Computed properties of TaZn3 (P63/mmc)

The starting structure is a calculated one from the Alexandria database (agm003218151).

Method
r2SCAN: meta-GGA DFT (our DFT code), gave the structure
HSE06: hybrid DFT (our DFT code), at the r2SCAN geometry
PBEsol: plane-wave DFT (our DFT code), relaxed for itself

Computing times, on virtual CPUs of a shared AMD EPYC server
Method | k-points | One run
r2SCAN (our DFT code) | 6×6×4 | 63 s on 1 CPU
r2SCAN (GPAW) | 6×6×4 | not given
PBEsol (our DFT code) | 6×6×4 | 33 s on 1 CPU
r2SCAN+SOC (our DFT code) | 6×6×4 | 59 s on 2 CPUs
HSE06 (our DFT code) | 6×6×4 | 48 s on 8 CPUs
HISS (our DFT code) | 6×6×4 | 46 s on 8 CPUs
One run is the wall time to compute the 16-atom cell from scratch, at fixed geometry with those k-points, plus any analysis of its bands, orbitals and charges, which differs between methods.

HSE06 tends to make a metal's bands too wide and its moments too large, so a GGA is often nearer to measurement. The density of states is a broadened average over interpolated bands, and can be 20% or more from the value at the Fermi level itself.

Structure
The crystal is hexagonal (P63/mmc). Its primitive cell in extended XYZ format, in Å:
16
Lattice="5.5088 0 0 -2.7544 4.7708 0 0 0 8.9316" pbc="T T T"
Zn 2.754 0 0
Zn 1.377 2.385 4.466
Zn -1.377 2.385 0
Zn 2.754 0 4.466
Zn 1.377 2.385 0
Zn -1.377 2.385 4.466
Zn 2.754 3.141 2.233
Zn 0 1.63 6.699
Zn -1.343 3.956 6.699
Zn 4.097 0.815 2.233
Zn 1.411 0.815 2.233
Zn 1.343 3.956 6.699
Ta 0 0 0
Ta 0 0 4.466
Ta 0 3.181 2.233
Ta 2.754 1.59 6.699

Properties
Property | Method and value
Formation energy (eV/atom) | r2SCAN gives −0.042, PBEsol gives −0.031
Volume per atom (Å³) | r2SCAN gives 14.67, PBEsol gives 14.46
Bulk modulus (GPa) | PBEsol gives 147
Density of states within 0.4 eV of E_F (states/eV per atom) | r2SCAN gives 0.33, HSE06 gives 0.27, PBEsol gives 0.36
Shear modulus (GPa) | PBEsol gives 78
Debye temperature from elasticity (K) | PBEsol gives 365

It has no band gap in r2SCAN, and the states at the Fermi level are mainly Ta d. It has none in HSE06 or HISS either. The machine-learned potential PET-MAD-S 1.6 disagrees on the shear modulus, giving 49 GPa.

Stability
At 0 K, PBEsol finds no imaginary vibration at the zone centre.